Relaxed structures from a DFT study of Ni on Zr's site in ZrO2 (P21/c)

They can include metastable forms and reference structures, such as a clean host or a free molecule. Learned potentials proposed many of the starting structures, and made any amorphous part.

A periodic cell (NiO48Zr23, charge +2), relaxed in r2SCAN:
72
Lattice="6.0144 -5.2253 -5.2696 6.0144 5.2253 -5.2696 3.4302 0 10.5104" pbc="T T T"
O 8.604 0.83 -7.114
Zr 10.339 -0.263 -6.83
Zr 7.451 2.278 -6.459
Zr 7.375 -2.857 -6.355
O 9.072 -1.801 -6.065
O 10.888 1.278 -5.437
O 11.398 -1.285 -5.22
O 6.225 -1.282 -5.144
O 6.182 5.092 -4.993
O 8.046 1.801 -4.465
O 7.937 -3.498 -4.285
Zr 9.762 2.881 -4.168
Zr 9.784 -2.45 -4.142
Zr 11.994 0.233 -3.829
Zr 6.913 0.215 -3.74
O 8.658 -0.844 -3.5
Ni 7.027 -4.952 -3.354
O 5.484 -3.924 -2.8
O 10.45 1.357 -2.803
O 5.329 1.385 -2.735
O 10.982 -1.365 -2.566
O 5.993 3.944 -2.623
O 5.791 -1.329 -2.512
O 12.75 0.846 -1.903
O 7.653 0.837 -1.833
O 2.511 0.87 -1.809
O 7.653 -4.416 -1.731
Zr 14.446 -0.225 -1.748
Zr 9.406 -0.222 -1.571
Zr 4.244 -0.197 -1.506
Zr 6.475 -2.786 -1.11
Zr 6.529 2.389 -1.109
O 8.239 -1.764 -0.855
O 8.282 3.413 -0.857
O 3.042 -1.731 -0.824
O 10.077 1.24 -0.152
O 4.905 1.267 -0.096
O 5.378 -1.276 0.114
O 10.577 -1.299 0.071
O 7.234 -3.499 0.773
O 7.252 1.713 0.795
O 12.397 1.703 0.799
Zr 8.973 -2.41 1.073
Zr 8.986 2.771 1.073
Zr 6.059 0.205 1.518
Zr 11.224 0.158 1.471
O 7.754 4.334 1.701
O 7.79 -0.899 1.806
O 12.949 -0.942 1.837
O 2.593 -0.751 1.815
O 9.621 -3.91 2.483
O 4.49 1.335 2.534
O 9.681 1.269 2.466
O 10.133 -1.391 2.733
O 4.928 -1.343 2.737
O 10.08 3.825 2.786
O 6.822 0.853 3.449
Zr 8.547 -0.246 3.709
Zr 3.424 -0.24 3.759
Zr 5.612 -2.843 4.137
Zr 5.636 2.383 4.128
O 7.39 -1.817 4.427
O 7.494 3.44 4.444
O 9.075 -4.034 5.047
O 4.084 1.253 5.137
O 9.238 1.337 5.103
O 4.553 -1.295 5.396
O 6.382 1.734 6.086
Zr 8.084 -2.389 6.382
Zr 8.047 2.787 6.357
Zr 5.187 0.195 6.795
O 6.909 -0.889 7.076

A periodic cell (NiO48Zr23, charge -3, atomic moments summing to 1 μB), relaxed in r2SCAN:
72
Lattice="6.0144 -5.2253 -5.2696 6.0144 5.2253 -5.2696 3.4302 0 10.5104" pbc="T T T"
O 8.478 0.833 -7.042
Zr 10.339 -0.168 -6.83
Zr 7.349 2.42 -6.372
Zr 7.397 -2.853 -6.31
O 9.103 -1.697 -6.097
O 10.936 1.271 -5.31
O 6.275 -1.244 -5.154
O 6.224 3.893 -5.226
O 11.452 -1.233 -5.136
O 8.111 -3.344 -4.414
O 8.085 1.809 -4.426
Zr 9.817 -2.354 -4.188
Zr 4.749 -2.454 -4.133
Zr 6.927 0.239 -3.758
Zr 12.069 0.264 -3.719
O 8.697 -0.781 -3.465
O 5.361 1.317 -2.781
O 10.486 1.39 -2.718
O 5.137 -3.735 -2.586
O 5.899 -1.309 -2.54
O 10.989 -1.301 -2.508
O 5.706 3.783 -2.457
O 2.606 0.92 -1.873
O 7.664 0.878 -1.803
O 12.816 0.88 -1.792
O 7.649 -4.337 -1.582
Zr 4.283 -0.213 -1.567
Zr 9.402 -0.192 -1.524
Zr 14.599 -0.187 -1.533
Zr 6.468 -2.848 -1.117
Zr 6.474 2.42 -1.123
O 3.117 -1.768 -0.866
O 8.248 3.452 -0.87
O 8.241 -1.721 -0.826
O 4.92 1.291 -0.132
O 10.055 1.292 -0.112
O 5.414 -1.226 0.091
O 10.562 -1.236 0.113
Ni 1.229 0.175 0.744
O 7.232 1.794 0.838
O 12.36 1.794 0.827
O 7.207 -3.382 0.914
Zr 8.981 -2.382 1.096
Zr 3.82 -2.33 1.111
Zr 8.981 2.871 1.075
Zr 6.055 0.242 1.522
Zr 11.213 0.246 1.533
O 2.727 -0.769 1.723
O 7.822 -0.804 1.777
O 12.934 -0.824 1.762
O 7.82 4.41 1.784
O 9.676 -3.888 2.488
O 4.505 1.393 2.506
O 9.619 1.388 2.501
O 5.018 -1.32 2.724
O 10.108 -1.348 2.734
O 10.162 3.906 2.698
O 6.817 0.889 3.446
Zr 3.279 -0.157 3.638
Zr 8.552 -0.219 3.728
Zr 5.627 -2.789 4.156
Zr 5.639 2.417 4.153
O 7.361 -1.717 4.414
O 7.345 3.523 4.416
O 9.112 -3.886 5.093
O 4.071 1.305 5.137
O 9.207 1.264 5.122
O 4.532 -1.234 5.347
O 6.41 1.771 6.053
Zr 8.153 2.898 6.362
Zr 5.235 0.239 6.747
O 6.967 -0.864 7.035

A periodic cell (NiO48Zr23, charge -4), relaxed in r2SCAN:
72
Lattice="6.0144 -5.2253 -5.2696 6.0144 5.2253 -5.2696 3.4302 0 10.5104" pbc="T T T"
O 8.45 0.812 -7.104
Zr 10.272 -0.198 -6.824
Zr 7.312 -2.869 -6.354
Zr 7.298 2.383 -6.37
O 9.043 -1.708 -6.098
O 10.929 1.233 -5.332
O 6.194 3.846 -5.268
O 6.253 -1.275 -5.153
O 11.394 -1.261 -5.11
O 8.125 1.607 -4.562
O 8.104 -3.442 -4.522
Zr 9.791 -2.398 -4.201
Zr 9.809 2.843 -4.2
Zr 4.724 -2.478 -4.132
Zr 6.891 0.209 -3.756
Zr 12.043 0.223 -3.705
O 8.632 -0.894 -3.426
O 8.417 3.752 -3.107
O 5.343 1.297 -2.779
O 10.474 1.362 -2.736
O 5.114 -3.773 -2.609
O 5.861 -1.331 -2.527
O 10.956 -1.302 -2.487
O 5.635 3.774 -2.433
O 7.688 0.924 -1.851
O 2.518 0.868 -1.843
O 12.788 0.886 -1.794
O 7.689 -4.261 -1.706
Zr 4.228 -0.227 -1.509
Zr 9.377 -0.218 -1.524
Zr 14.575 -0.208 -1.488
Zr 6.441 -2.876 -1.143
Zr 6.496 2.435 -1.131
O 3.076 -1.835 -0.898
O 8.188 -1.7 -0.796
O 8.127 3.586 -0.641
O 4.954 1.31 -0.16
O 10.024 1.281 -0.122
O 5.412 -1.264 0.078
O 10.518 -1.26 0.117
O 7.246 1.72 0.826
O 12.341 1.768 0.809
O 7.205 -3.463 0.87
Zr 8.945 -2.407 1.087
Zr 8.951 2.871 1.118
Ni 2.411 0.044 1.186
Zr 6.013 0.224 1.512
Zr 11.187 0.231 1.516
O 7.764 -0.868 1.806
O 12.889 -0.855 1.756
O 7.753 4.344 1.892
O 9.648 -3.91 2.464
O 4.543 1.419 2.531
O 9.584 1.354 2.512
O 10.069 -1.365 2.728
O 4.995 -1.314 2.709
O 10.134 3.893 2.693
O 6.817 0.895 3.442
Zr 3.25 -0.209 3.621
Zr 8.511 -0.239 3.732
Zr 5.594 -2.801 4.147
Zr 5.616 2.401 4.173
O 7.3 -1.698 4.44
O 7.272 3.554 4.467
O 9.057 -3.833 4.993
O 9.157 1.229 5.135
O 4.056 1.28 5.148
O 4.524 -1.277 5.355
O 6.4 1.739 6.069
Zr 8.151 2.895 6.363
Zr 5.216 0.208 6.741
O 6.946 -0.882 7.055

A periodic cell (NiO96Zr47, charge -2, atomic moments summing to 2 μB), relaxed in r2SCAN:
144
Lattice="-4.2916 10.4506 -5.2504 -4.2916 -10.4506 -5.2504 -6.8758 0 10.5295" pbc="T T T"
Ni -7.566 0.136 -8.765
O -8.767 -1.374 -7.751
O -6.919 -4.349 -7.069
O -6.905 0.871 -6.991
Zr -10.299 -0.207 -6.805
Zr -8.108 -2.829 -6.367
Zr -8.105 2.364 -6.384
O -6.37 -1.759 -6.062
O -6.373 3.486 -6.073
O -4.678 -9.056 -5.518
O -4.533 -3.953 -5.367
O -9.684 1.267 -5.351
O -4.521 1.272 -5.366
O -4.532 6.494 -5.373
O -9.193 -1.267 -5.131
O -7.355 -3.486 -4.421
O -7.368 1.756 -4.414
O -7.341 6.976 -4.431
Zr -10.77 -2.398 -4.153
Zr -5.622 -2.394 -4.151
Zr -5.626 2.828 -4.157
Zr -5.567 8.116 -4.164
Zr -5.57 -7.686 -4.15
Zr -8.515 -5.023 -3.722
Zr -3.391 -5.007 -3.732
Zr -8.541 0.224 -3.723
Zr -3.386 0.219 -3.729
Zr -8.525 5.459 -3.732
Zr -3.386 5.451 -3.732
O -6.795 -6.117 -3.435
O -11.945 -0.877 -3.438
O -6.808 -0.867 -3.442
O -6.804 4.356 -3.443
O -4.962 6.565 -2.75
O -4.993 -9.105 -2.717
O -10.107 -3.888 -2.737
O -4.961 -3.882 -2.739
O -10.114 1.345 -2.726
O -4.978 1.343 -2.745
O -4.458 -6.569 -2.514
O -9.627 -1.351 -2.502
O -4.486 -1.346 -2.511
O -9.63 3.88 -2.499
O -4.483 3.876 -2.513
O -7.782 -4.363 -1.797
O -2.632 -4.349 -1.808
O -12.928 0.855 -1.806
O -7.796 0.865 -1.791
O -2.66 0.863 -1.816
O -7.784 6.092 -1.801
Zr -6.042 -5.456 -1.532
Zr -11.208 -0.229 -1.507
Zr -6.055 -0.219 -1.521
Zr -6.047 5.009 -1.527
Zr -8.974 -2.843 -1.091
Zr -3.803 -2.827 -1.09
Zr -8.982 2.397 -1.081
Zr -3.809 2.393 -1.098
Zr -8.957 7.619 -1.09
O -7.234 -6.966 -0.808
O -12.369 -1.764 -0.816
O -7.237 -1.751 -0.814
O -2.107 -1.712 -0.818
O -7.241 3.483 -0.814
O -2.124 3.522 -0.812
O -7.227 8.706 -0.816
O -10.533 -3.975 -0.103
O -5.391 -3.955 -0.112
O -10.547 1.256 -0.098
O -5.402 1.268 -0.113
O -10.542 6.489 -0.098
O -5.384 6.491 -0.116
O -10.059 -6.502 0.132
O -4.91 -6.488 0.118
O -10.05 -1.275 0.128
O -4.918 -1.266 0.12
O -10.074 3.944 0.135
O -4.921 3.957 0.119
O -8.208 -8.708 0.822
O -13.373 -3.485 0.837
O -8.217 -3.491 0.836
O -8.217 1.738 0.831
O -3.08 1.748 0.825
O -8.216 6.957 0.829
O -13.426 1.725 0.85
Zr -6.474 -7.617 1.108
Zr -11.651 -2.373 1.134
Zr -6.483 -2.401 1.111
Zr -11.728 2.779 1.118
Zr -6.486 2.832 1.108
Zr -9.408 -5.018 1.549
Zr -9.407 0.215 1.542
Zr -4.241 0.219 1.528
Zr -9.417 5.432 1.545
O -7.666 -6.102 1.826
O -12.759 -0.892 1.848
O -7.659 -0.868 1.812
O -2.523 -0.875 1.811
O -7.674 4.35 1.818
O -12.821 4.37 1.828
O -10.973 -3.884 2.533
O -5.817 -3.885 2.521
O -10.965 1.337 2.534
O -5.822 1.342 2.514
O -10.98 6.578 2.531
O -5.341 -1.349 2.748
O -10.478 9.109 2.737
O -10.499 -6.586 2.767
O -10.443 -1.352 2.768
O -10.504 3.877 2.768
O -5.344 3.876 2.75
O -8.646 -4.362 3.467
O -8.637 0.873 3.46
O -3.498 0.862 3.451
O -8.659 6.09 3.462
Zr -12.081 -0.228 3.731
Zr -6.91 -0.222 3.736
Zr -6.925 5.011 3.739
Zr -12.069 -5.459 3.758
Zr -6.918 -5.463 3.756
Zr -12.067 5.005 3.752
Zr -9.85 -8.12 4.218
Zr -9.832 -2.834 4.171
Zr -9.836 2.392 4.167
Zr -4.668 2.388 4.152
Zr -9.847 7.653 4.182
O -8.09 -1.746 4.447
O -8.094 3.478 4.45
O -8.11 -6.979 4.454
O -6.242 1.267 5.135
O -10.94 9.2 5.342
O -10.924 -6.477 5.391
O -10.922 -1.27 5.391
O -5.764 -1.271 5.371
O -10.918 3.959 5.393
O -9.078 -3.478 6.093
O -9.071 1.741 6.091
Zr -7.346 -2.385 6.374
Zr -7.337 2.828 6.378
Zr -5.097 0.216 6.778
O -8.529 -0.87 7.078
O -8.529 4.349 7.078
O -6.662 1.322 7.74
Zr -7.753 -0.196 9.025

A periodic cell (NiO96Zr47), relaxed in r2SCAN:
144
Lattice="-4.2916 10.4506 -5.2504 -4.2916 -10.4506 -5.2504 -6.8758 0 10.5295" pbc="T T T"
Ni -7.578 0.11 -8.675
O -9.12 1.241 -8.09
O -8.628 -1.278 -7.769
O -6.915 -4.33 -7.065
O -6.935 0.821 -7.093
Zr -10.328 -0.216 -6.782
Zr -8.115 2.401 -6.384
Zr -8.077 -2.828 -6.325
O -6.373 3.46 -6.083
O -6.358 -1.733 -6.032
O -4.717 -8.996 -5.564
O -4.537 -3.949 -5.358
O -9.681 1.288 -5.401
O -4.539 1.27 -5.366
O -4.525 6.538 -5.357
O -9.2 -1.262 -5.136
O -7.34 1.709 -4.48
O -7.346 -3.488 -4.416
O -7.333 6.984 -4.419
Zr -5.593 -7.664 -4.178
Zr -5.562 8.135 -4.153
Zr -10.778 -2.402 -4.138
Zr -5.614 -2.396 -4.124
Zr -5.631 2.837 -4.144
Zr -8.529 -5.021 -3.708
Zr -3.399 -5.007 -3.72
Zr -8.536 0.218 -3.722
Zr -3.388 0.225 -3.714
Zr -8.536 5.468 -3.716
Zr -3.396 5.461 -3.712
O -6.815 -6.115 -3.421
O -11.96 -0.888 -3.422
O -6.811 -0.875 -3.422
O -6.817 4.353 -3.437
O -10.12 -3.885 -2.717
O -4.957 -3.886 -2.72
O -10.113 1.342 -2.741
O -4.983 1.357 -2.738
O -4.959 6.634 -2.718
O -4.506 -6.601 -2.507
O -9.628 -1.347 -2.499
O -4.481 -1.343 -2.493
O -9.646 3.882 -2.482
O -4.492 3.906 -2.501
O -2.636 -4.359 -1.79
O -7.791 -4.349 -1.788
O -12.937 0.865 -1.801
O -7.791 0.883 -1.804
O -2.672 0.879 -1.816
O -7.788 6.103 -1.797
Zr -6.064 -5.445 -1.519
Zr -11.211 -0.219 -1.508
Zr -6.061 -0.215 -1.506
Zr -6.061 5.019 -1.507
Zr -8.979 -2.83 -1.077
Zr -3.794 -2.823 -1.07
Zr -8.986 2.398 -1.077
Zr -3.829 2.407 -1.09
Zr -8.979 7.612 -1.079
O -7.253 -6.944 -0.782
O -12.382 -1.747 -0.791
O -7.245 -1.739 -0.792
O -2.045 -1.727 -0.805
O -7.257 3.499 -0.797
O -2.151 3.554 -0.792
O -7.234 8.714 -0.808
O -10.566 -3.948 -0.082
O -5.384 -3.95 -0.097
O -10.562 1.26 -0.09
O -5.404 1.273 -0.101
O -10.554 6.475 -0.089
O -5.381 6.494 -0.098
O -10.07 -6.488 0.137
O -4.905 -6.492 0.122
O -10.067 -1.27 0.141
O -4.909 -1.264 0.136
O -4.934 3.957 0.133
O -10.111 3.926 0.159
O -8.207 -8.724 0.816
O -13.38 -3.469 0.849
O -8.222 -3.498 0.846
O -8.221 1.734 0.832
O -3.071 1.733 0.819
O -8.222 6.953 0.833
O -13.512 1.581 0.93
Zr -6.487 -7.612 1.115
Zr -11.665 -2.389 1.12
Zr -6.487 -2.401 1.125
Zr -6.495 2.836 1.121
Zr -11.734 2.763 1.159
Zr -9.402 0.219 1.538
Zr -4.246 0.222 1.537
Zr -9.429 5.431 1.545
Zr -9.413 -5.015 1.559
O -7.677 -0.879 1.832
O -2.506 -0.883 1.847
O -7.691 4.35 1.835
O -7.695 -6.131 1.867
O -12.862 -0.849 1.868
O -12.854 4.328 1.861
O -10.978 -3.881 2.537
O -5.838 -3.889 2.54
O -10.981 1.324 2.545
O -5.814 1.339 2.523
O -10.992 6.565 2.54
O -10.52 -6.594 2.774
O -10.527 -1.35 2.76
O -5.346 -1.345 2.765
O -10.524 3.864 2.768
O -5.356 3.882 2.76
O -10.503 9.105 2.788
O -3.455 0.904 3.437
O -8.667 -4.384 3.491
O -8.657 0.87 3.464
O -8.672 6.11 3.47
Zr -6.924 -0.223 3.749
Zr -6.931 5.018 3.746
Zr -12.073 -5.451 3.765
Zr -6.944 -5.486 3.783
Zr -12.029 -0.239 3.775
Zr -12.068 5.017 3.763
Zr -9.891 -8.128 4.198
Zr -9.835 -2.847 4.183
Zr -9.835 2.399 4.175
Zr -4.68 2.397 4.161
Zr -9.832 7.649 4.182
O -8.159 -7.015 4.534
O -8.107 -1.75 4.457
O -8.107 3.489 4.455
O -6.249 1.269 5.135
O -10.936 -6.468 5.403
O -10.908 -1.274 5.405
O -5.784 -1.278 5.393
O -10.942 3.977 5.4
O -10.907 9.376 5.477
O -9.084 -3.494 6.103
O -9.09 1.751 6.094
Zr -7.36 -2.386 6.395
Zr -7.351 2.834 6.376
Zr -5.101 0.213 6.782
O -8.536 -0.865 7.088
O -8.543 4.36 7.085
O -6.667 1.319 7.729
Zr -7.771 -0.159 9.029

A periodic cell (NiO96Zr47, charge +2), relaxed in r2SCAN:
144
Lattice="-4.2916 10.4506 -5.2504 -4.2916 -10.4506 -5.2504 -6.8758 0 10.5295" pbc="T T T"
Ni -7.782 -0.043 -8.654
O -9.261 1.175 -8.064
O -8.685 -1.355 -7.696
O -6.996 0.847 -7.199
O -6.928 -4.363 -7.031
Zr -10.363 -0.216 -6.741
Zr -8.122 2.387 -6.358
Zr -8.088 -2.86 -6.282
O -6.383 3.454 -6.062
O -6.384 -1.718 -6.021
O -4.534 -3.949 -5.353
O -9.687 1.284 -5.371
O -4.55 1.257 -5.371
O -4.532 6.513 -5.342
O -9.207 -1.266 -5.104
O -4.122 9.344 -4.966
O -7.326 1.681 -4.483
O -7.339 -3.497 -4.395
O -7.348 6.946 -4.432
Zr -5.621 -7.604 -4.117
Zr -10.772 -2.381 -4.111
Zr -5.607 -2.394 -4.115
Zr -5.629 2.82 -4.135
Zr -5.628 8.066 -4.11
Zr -8.551 -5.011 -3.691
Zr -3.375 -5.019 -3.727
Zr -8.529 0.208 -3.708
Zr -3.383 0.21 -3.717
Zr -8.536 5.441 -3.706
Zr -3.407 5.442 -3.703
O -6.812 -6.107 -3.417
O -11.972 -0.863 -3.401
O -6.801 -0.883 -3.404
O -6.816 4.33 -3.42
O -10.115 -3.872 -2.7
O -4.942 -3.903 -2.721
O -10.099 1.344 -2.726
O -4.931 1.339 -2.722
O -4.967 6.59 -2.695
O -4.506 -6.624 -2.502
O -4.461 -1.352 -2.486
O -9.636 -1.332 -2.478
O -9.649 3.883 -2.479
O -4.478 3.885 -2.491
O -2.623 -4.378 -1.807
O -7.792 -4.349 -1.774
O -12.92 0.938 -1.797
O -7.764 0.89 -1.799
O -2.58 0.89 -1.792
O -7.789 6.098 -1.786
Zr -6.067 -5.438 -1.496
Zr -11.215 -0.201 -1.501
Zr -6.04 -0.222 -1.498
Zr -6.056 5.008 -1.497
Zr -8.972 -2.813 -1.072
Zr -3.809 -2.85 -1.081
Zr -8.948 2.39 -1.097
Zr -3.808 2.397 -1.081
Zr -8.968 7.627 -1.081
O -7.25 -6.951 -0.779
O -2.041 -1.771 -0.81
O -12.415 -1.711 -0.773
O -7.238 -1.725 -0.782
O -7.236 3.486 -0.79
O -2.047 3.467 -0.79
O -7.242 8.709 -0.779
O -12.384 3.452 -0.674
O -5.393 -3.955 -0.093
O -10.565 -3.921 -0.078
O -10.575 1.306 -0.081
O -5.375 1.272 -0.091
O -10.544 6.502 -0.085
O -5.392 6.485 -0.068
O -10.075 -6.469 0.127
O -4.908 -6.498 0.131
O -4.894 -1.272 0.137
O -10.083 -1.244 0.145
O -4.899 3.949 0.137
O -10.028 3.99 0.158
O -14.291 1.354 0.706
O -8.225 -8.71 0.835
O -8.212 -3.476 0.844
O -3.017 1.705 0.819
O -8.237 1.755 0.843
O -8.217 6.996 0.848
O -13.389 -3.477 0.865
Zr -6.49 -7.617 1.124
Zr -11.687 -2.369 1.123
Zr -6.478 -2.386 1.126
Zr -6.486 2.836 1.128
Zr -11.464 2.919 1.167
Zr -9.407 -4.969 1.534
Zr -9.403 0.221 1.547
Zr -4.242 0.217 1.551
Zr -9.366 5.498 1.566
O -7.687 -0.872 1.838
O -12.947 -0.844 1.844
O -7.658 4.377 1.839
O -7.709 -6.131 1.879
O -2.54 -0.926 1.876
O -12.852 4.227 1.876
O -10.979 -3.856 2.542
O -5.836 -3.891 2.539
O -5.823 1.343 2.529
O -11.016 1.378 2.526
O -10.985 6.568 2.551
O -10.502 -6.525 2.718
O -10.586 -1.311 2.757
O -5.355 -1.342 2.769
O -10.458 3.911 2.772
O -5.344 3.885 2.762
O -10.497 9.116 2.822
O -8.662 -4.362 3.479
O -8.68 0.864 3.469
O -3.486 0.891 3.46
O -8.644 6.138 3.483
Zr -6.919 -5.42 3.747
Zr -12.076 -5.421 3.765
Zr -12.099 -0.22 3.759
Zr -6.929 -0.217 3.755
Zr -12.075 5.003 3.777
Zr -6.908 5.023 3.757
Zr -9.788 -7.939 4.003
Zr -9.847 -2.824 4.183
Zr -9.839 2.387 4.19
Zr -4.688 2.403 4.171
Zr -9.829 7.622 4.207
O -8.121 -1.736 4.47
O -8.118 3.496 4.453
O -11.244 -9.039 5.136
O -6.264 1.277 5.149
O -10.892 -6.477 5.375
O -10.914 -1.273 5.407
O -5.789 -1.265 5.407
O -10.944 3.96 5.402
O -9.065 -3.521 6.091
O -9.091 1.736 6.088
Zr -7.371 2.846 6.347
Zr -7.35 -2.404 6.387
Zr -5.114 0.225 6.791
O -8.527 -0.889 7.12
O -8.548 4.357 7.099
O -6.688 1.37 7.767
Zr -7.777 -0.243 9.014

A periodic cell (NiO96Zr47, charge -4), relaxed in r2SCAN:
144
Lattice="-4.2916 10.4506 -5.2504 -4.2916 -10.4506 -5.2504 -6.8758 0 10.5295" pbc="T T T"
Ni -6.946 1.061 -8.238
O -8.893 -1.488 -7.7
O -6.941 -4.405 -7.05
Zr -10.257 -0.204 -6.799
O -7.207 0.554 -6.475
Zr -8.104 -2.837 -6.369
Zr -8.117 2.361 -6.347
O -6.285 -1.906 -6.116
O -6.355 3.465 -6.052
O -4.657 -9.067 -5.511
O -4.52 -3.977 -5.352
O -4.53 1.278 -5.36
O -4.538 6.448 -5.363
O -9.732 1.252 -5.263
O -9.185 -1.287 -5.103
O -7.366 -3.477 -4.391
O -7.355 6.985 -4.415
Zr -5.615 -2.401 -4.157
O -7.44 1.886 -4.25
Zr -5.541 -7.71 -4.13
Zr -10.759 -2.391 -4.149
Zr -5.632 2.816 -4.135
Zr -5.564 8.11 -4.147
Zr -8.507 -5.028 -3.717
Zr -3.387 -5.018 -3.728
Zr -8.531 0.238 -3.732
Zr -3.387 0.206 -3.727
Zr -3.385 5.431 -3.736
Zr -8.52 5.457 -3.727
O -6.782 -0.838 -3.48
O -6.773 4.407 -3.452
O -6.793 -6.116 -3.441
O -11.935 -0.87 -3.438
O -4.954 6.505 -2.755
O -10.106 -3.891 -2.733
O -4.96 -3.873 -2.736
O -10.123 1.348 -2.687
O -4.975 1.324 -2.736
O -5.209 -8.996 -2.579
O -4.447 -6.521 -2.527
O -9.625 -1.35 -2.492
O -4.489 -1.349 -2.501
O -4.481 3.843 -2.508
O -9.624 3.88 -2.494
O -7.79 -4.381 -1.784
O -2.631 -4.357 -1.792
O -12.926 0.85 -1.816
O -7.814 0.819 -1.754
O -2.655 0.856 -1.809
O -7.785 6.078 -1.781
Zr -6.037 -5.465 -1.536
Zr -11.206 -0.23 -1.495
Zr -6.055 -0.222 -1.517
Zr -6.035 5.004 -1.527
Zr -8.978 -2.845 -1.089
Zr -3.805 -2.826 -1.085
Zr -8.979 2.383 -1.076
Zr -3.793 2.38 -1.088
Zr -8.943 7.62 -1.079
O -7.23 -6.981 -0.811
O -12.363 -1.778 -0.822
O -7.226 -1.775 -0.832
O -2.165 -1.681 -0.803
O -7.226 3.459 -0.831
O -2.11 3.505 -0.813
O -7.236 8.702 -0.795
O -10.525 -3.983 -0.103
O -5.395 -3.954 -0.111
O -10.541 1.251 -0.082
O -5.398 1.262 -0.113
O -10.538 6.488 -0.09
O -5.385 6.482 -0.113
O -10.056 -6.502 0.134
O -4.927 -6.467 0.119
O -10.045 -1.279 0.133
O -4.928 -1.264 0.127
O -10.05 3.948 0.144
O -4.915 3.954 0.121
O -13.363 1.803 0.727
O -8.222 -8.682 0.849
O -8.217 -3.48 0.84
O -8.211 1.739 0.84
O -3.085 1.753 0.839
O -8.213 6.957 0.847
O -13.384 -3.482 0.858
Zr -6.467 -7.622 1.123
Zr -6.475 -2.406 1.109
Zr -11.693 2.795 1.134
Zr -6.48 2.823 1.106
Zr -11.666 -2.346 1.157
Zr -9.41 -5.005 1.55
Zr -4.23 0.214 1.543
Zr -9.401 0.2 1.561
Zr -9.413 5.435 1.559
O -7.659 -6.074 1.81
O -7.639 -0.868 1.808
O -2.529 -0.861 1.806
O -12.7 -0.838 1.834
O -12.783 4.411 1.808
O -7.662 4.351 1.81
O -10.984 -3.886 2.543
O -5.809 -3.884 2.521
O -10.878 1.348 2.548
O -5.829 1.343 2.511
O -10.975 6.586 2.543
O -5.334 -1.365 2.747
O -10.459 9.114 2.717
O -10.494 -6.577 2.751
O -10.404 -1.359 2.785
O -10.488 3.886 2.792
O -5.338 3.87 2.75
O -8.647 -4.35 3.468
O -3.549 0.809 3.493
O -8.602 0.865 3.477
O -8.654 6.066 3.475
Zr -12.184 -0.206 3.706
Zr -6.895 -0.229 3.737
Zr -6.919 5.007 3.743
Zr -12.071 -5.467 3.765
Zr -6.915 -5.454 3.752
Zr -12.065 4.989 3.766
Zr -9.85 -8.104 4.175
Zr -9.845 -2.819 4.177
Zr -9.832 2.375 4.177
Zr -4.656 2.376 4.154
Zr -9.858 7.656 4.194
O -8.073 -6.972 4.41
O -8.082 3.465 4.448
O -8.077 -1.752 4.45
O -6.235 1.259 5.138
O -10.998 9.068 5.251
O -10.902 -6.484 5.38
O -10.907 -1.278 5.422
O -5.756 -1.275 5.368
O -10.9 3.937 5.402
O -9.079 -3.463 6.109
O -9.063 1.723 6.094
Zr -7.343 -2.387 6.377
Zr -7.332 2.821 6.37
Zr -5.09 0.212 6.776
O -8.52 -0.874 7.091
O -8.52 4.336 7.076
O -6.661 1.323 7.737
Zr -7.739 -0.214 9.044
